Relaxed structures: ZnGa2SnN4

One point defect at a time was put into ZnGa2SnN4: Sn-on-Zn antisite; O interstitial. The perfect cell has 40 atoms. Its lattice was held, and the atoms relaxed.

ZnGa2SnN4 (I-4), relaxed in r2SCAN+D3(BJ):
{"group": "I-4", "cell": {"a": 4.623, "c": 9.169}, "sites": [["Ga", "2b", 0, 0, 0.5], ["Ga", "2c", 0, 0.5, 0.25], ["N", "8g", 0.2304, 0.2481, 0.3736], ["Sn", "2a", 0, 0, 0], ["Zn", "2d", 0, 0.5, 0.75]]}

A neutral Sn-on-Zn antisite in ZnGa2SnN4 (I-4), 40-atom cell, relaxed in r2SCAN:
{"group": "I-4", "cell": {"a": 10.371, "c": 9.192}, "sites": [["Ga", "2a", 0, 0, 0], ["Ga", "2c", 0, 0.5, 0.25], ["Ga", "8g", 0.0992, 0.1962, 0.7515], ["Ga", "8g", 0.1029, 0.7021, 0.4946], ["N", "8g", 0.0434, 0.8554, 0.8743], ["N", "8g", 0.0468, 0.3357, 0.6193], ["N", "8g", 0.0557, 0.3572, 0.1286], ["N", "8g", 0.0561, 0.8462, 0.372], ["N", "8g", 0.2403, 0.2558, 0.8726], ["Sn", "2b", 0, 0, 0.5], ["Sn", "2d", 0, 0.5, 0.75], ["Sn", "8g", 0.0994, 0.7033, 0.0049], ["Zn", "8g", 0.1017, 0.1996, 0.2508]]}

A neutral Sn-on-Zn antisite in ZnGa2SnN4 (I-4), 40-atom cell, relaxed in PBEsol:
{"group": "I-4", "cell": {"a": 10.358, "c": 9.191}, "sites": [["Ga", "2a", 0, 0, 0], ["Ga", "2c", 0, 0.5, 0.25], ["Ga", "8g", 0.0992, 0.1962, 0.7516], ["Ga", "8g", 0.1031, 0.702, 0.4946], ["N", "8g", 0.0439, 0.8558, 0.8737], ["N", "8g", 0.0464, 0.3362, 0.6199], ["N", "8g", 0.0557, 0.8459, 0.3716], ["N", "8g", 0.056, 0.3567, 0.1292], ["N", "8g", 0.2409, 0.2561, 0.8722], ["Sn", "2b", 0, 0, 0.5], ["Sn", "2d", 0, 0.5, 0.75], ["Sn", "8g", 0.0991, 0.7034, 0.0049], ["Zn", "8g", 0.1017, 0.1996, 0.2509]]}

A neutral Sn-on-Zn antisite in ZnGa2SnN4 (I-4), 40-atom cell, relaxed in r2SCAN+D3(BJ):
{"group": "I-4", "cell": {"a": 10.337, "c": 9.169}, "sites": [["Ga", "2a", 0, 0, 0], ["Ga", "2c", 0, 0.5, 0.25], ["Ga", "8g", 0.0991, 0.1962, 0.7515], ["Ga", "8g", 0.1029, 0.7021, 0.4946], ["N", "8g", 0.0435, 0.8555, 0.8742], ["N", "8g", 0.0468, 0.3355, 0.6192], ["N", "8g", 0.0558, 0.3572, 0.1287], ["N", "8g", 0.0559, 0.8462, 0.3718], ["N", "8g", 0.2403, 0.2559, 0.8725], ["Sn", "2b", 0, 0, 0.5], ["Sn", "2d", 0, 0.5, 0.75], ["Sn", "8g", 0.0994, 0.7033, 0.0049], ["Zn", "8g", 0.1018, 0.1996, 0.2508]]}

A neutral O interstitial in ZnGa2SnN4 (I-4), 40-atom cell, relaxed in r2SCAN:
41
Lattice="6.9573 2.3191 4.5961 -2.3191 6.9573 4.5961 -6.9573 -2.3191 4.5961" pbc="T T T"
Ga -2.1 0.25 2.048
Zn -0.001 2.383 2.356
O -3.522 -0.797 2.484
N -1.173 1.095 3.463
N 1.178 3.593 3.473
Ga -0.026 -0.007 4.585
Sn -2.336 2.334 4.634
Sn 2.354 2.337 4.644
Ga 0.011 4.644 4.62
Ga -4.713 0.04 4.757
N 3.618 3.647 5.628
N 1.029 1.155 5.71
N -3.463 5.861 5.66
N -3.563 1.175 5.816
N -1.067 3.501 5.768
N 1.057 5.757 5.839
N -5.767 -1.138 5.87
Zn -2.303 0.004 6.919
Ga 0.031 2.334 6.871
Ga -4.641 2.355 6.922
Zn 2.356 4.611 6.92
Zn -2.308 4.709 6.859
Ga -0.001 6.971 6.94
N -1.123 1.275 7.998
N -8.103 3.326 8.009
N 1.199 3.369 8.049
N -3.466 3.478 7.982
N -1.17 5.895 8.049
N 3.47 5.883 8.046
N 1.179 8.045 8.057
N -6.14 5.619 8.383
Sn 0.112 0.046 9.116
Ga -2.269 2.411 9.084
Sn 0.026 4.647 9.167
Ga 2.349 6.997 9.206
Sn -4.626 4.577 9.283
N -1.223 3.49 10.333
N 1.28 5.8 10.327
N -3.382 5.803 10.376
Zn -0.117 6.819 11.352
Ga -2.321 4.605 11.491

A neutral O interstitial in ZnGa2SnN4 (I-4), 40-atom cell, relaxed in PBEsol:
41
Lattice="6.9482 2.3161 4.5957 -2.3161 6.9482 4.5957 -6.9482 -2.3161 4.5957" pbc="T T T"
Ga -2.082 0.271 2.047
Zn 0.006 2.382 2.357
N -1.153 1.106 3.466
N 1.18 3.579 3.474
Sn -2.333 2.331 4.635
Ga 0.013 4.63 4.62
Sn 2.359 2.328 4.657
Ga -4.711 0.03 4.754
N 3.616 3.659 5.627
N 1.036 1.139 5.724
N -3.46 5.847 5.677
N -3.555 1.16 5.814
N -1.064 3.496 5.776
N 1.058 5.751 5.83
N -5.764 -1.139 5.872
Zn -2.3 -0.001 6.916
Ga -4.63 2.344 6.924
Ga 0.035 2.328 6.875
Zn 2.351 4.606 6.915
Zn -2.296 4.701 6.859
Ga 0.003 6.962 6.939
O 3.392 1.609 7.083
N -1.125 1.263 7.991
N -8.102 3.304 8.011
N 1.202 3.37 8.047
N -3.45 3.475 7.969
N -1.168 5.885 8.045
N 3.453 5.868 8.047
N 1.185 8.036 8.054
N -6.151 5.607 8.333
Sn 0.108 0.038 9.117
Ga -2.26 2.411 9.075
Sn 0.029 4.645 9.173
Ga -2.337 6.94 9.184
Ga 2.344 6.988 9.213
Sn -4.626 4.576 9.259
N -1.216 3.479 10.338
N 1.276 5.803 10.345
N -3.386 5.796 10.371
Zn -0.127 6.793 11.368
Ga -2.33 4.589 11.486

A neutral O interstitial in ZnGa2SnN4 (I-4), 40-atom cell, relaxed in r2SCAN+D3(BJ):
41
Lattice="6.934 2.3113 4.5846 -2.3113 6.934 4.5846 -6.934 -2.3113 4.5846" pbc="T T T"
Ga -2.09 0.253 2.042
Zn -0.002 2.376 2.353
N -1.168 1.092 3.456
N 1.175 3.58 3.466
Ga -0.027 -0.008 4.574
Sn -2.329 2.326 4.624
Sn 2.347 2.328 4.636
Ga 0.012 4.628 4.609
Ga -4.698 0.039 4.746
N 3.607 3.639 5.613
N -3.451 5.841 5.648
N 1.025 1.148 5.697
N -3.55 1.168 5.802
N -1.063 3.49 5.756
N 1.053 5.738 5.824
N -5.749 -1.133 5.858
Zn -2.299 4.694 6.841
Zn -2.295 0.003 6.902
Ga -4.625 2.346 6.906
Ga 0.032 2.326 6.854
Zn 2.348 4.594 6.902
Ga 0 6.949 6.923
O 3.414 1.531 7.061
N -1.119 1.269 7.976
N -8.077 3.31 7.989
N 1.197 3.358 8.029
N -3.452 3.468 7.959
N -1.166 5.876 8.029
N 3.456 5.862 8.026
N 1.177 8.018 8.037
N -6.125 5.597 8.356
Sn 0.113 0.046 9.093
Ga -2.259 2.404 9.058
Sn 0.027 4.632 9.145
Ga 2.341 6.973 9.185
Sn -4.61 4.562 9.256
N -1.218 3.477 10.308
N -3.372 5.784 10.35
N 1.277 5.782 10.304
Zn -0.119 6.793 11.325
Ga -2.316 4.587 11.462
